Computed properties of Zr2GaSi2 (C2/c)

Zr2GaSi2 was modelled from Zr2AlSi2 (C2/c) by replacing Al by Ga.

Method
We optimised the atoms and lattice with plane-wave r2SCAN in our DFT code, keeping the symmetry. For comparison we relaxed it with PBEsol (our DFT code) and the machine-learned potential PET-OMat-S.

Computing times, on virtual CPUs of a shared AMD EPYC server
Method | k-points | One run
r2SCAN (our DFT code) | 8×8×5 | 82 s on 1 CPU
PBEsol (our DFT code) | 8×8×5 | 62 s on 1 CPU
revTPSS (VASP) | 8×8×5 | not given
PET-OMat-S | n/a | under 1 s on 1 CPU
One run is the wall time to compute the 10-atom cell from scratch, at fixed geometry with those k-points, plus any analysis of its bands, orbitals and charges, which differs between methods.

The resistivity is only the part that phonons cause in a perfect, ordered crystal, by the Boltzmann equation with harmonic phonons and no thermal expansion. In tests, half of 74 compounds measured 1.1 to 2 times r2SCAN's value, or 1.2 to 2.1 times PBEsol's, in part from their defects. A quarter measured more, carbides often several times as much, and a few about a third less than was computed. The mean over directions is the inverse of the mean conductivity, and is near a polycrystal's value. The density of states is a broadened average over interpolated bands, and can be 20% or more from the value at the Fermi level itself.

Properties
Property | Method and value
Formation energy (eV/atom) | r2SCAN gives −0.716, PBEsol gives −0.769, PET-OMat-S gives −0.666
Volume per atom (Å³) | r2SCAN gives 16.97, PBEsol gives 16.65, PET-OMat-S gives 17.25
Resistivity from phonons at 300 K (mean over directions), in μΩ cm | r2SCAN gives 40.4, PBEsol gives 38.6
Bulk modulus (GPa) | PBEsol gives 139, PET-OMat-S gives 118
Density of states at E_F (states/eV per atom) | r2SCAN gives 0.46, PBEsol gives 0.47

It has no band gap in r2SCAN, and the states at the Fermi level are mainly Zr d.

Stability
At 0 K, r2SCAN finds no imaginary vibration in a supercell of 80 atoms.

Structure
The crystal is monoclinic, C2/c (No. 15), with a = 9.258 Å, b = 5.252 Å, c = 7.250 Å, β = 105.7°. Its sites are Ga 4e (0, 0.705, 1/4); Si 8f (0.137, 0.366, 0.495); Zr 8f (0.150, 0.138, 0.147).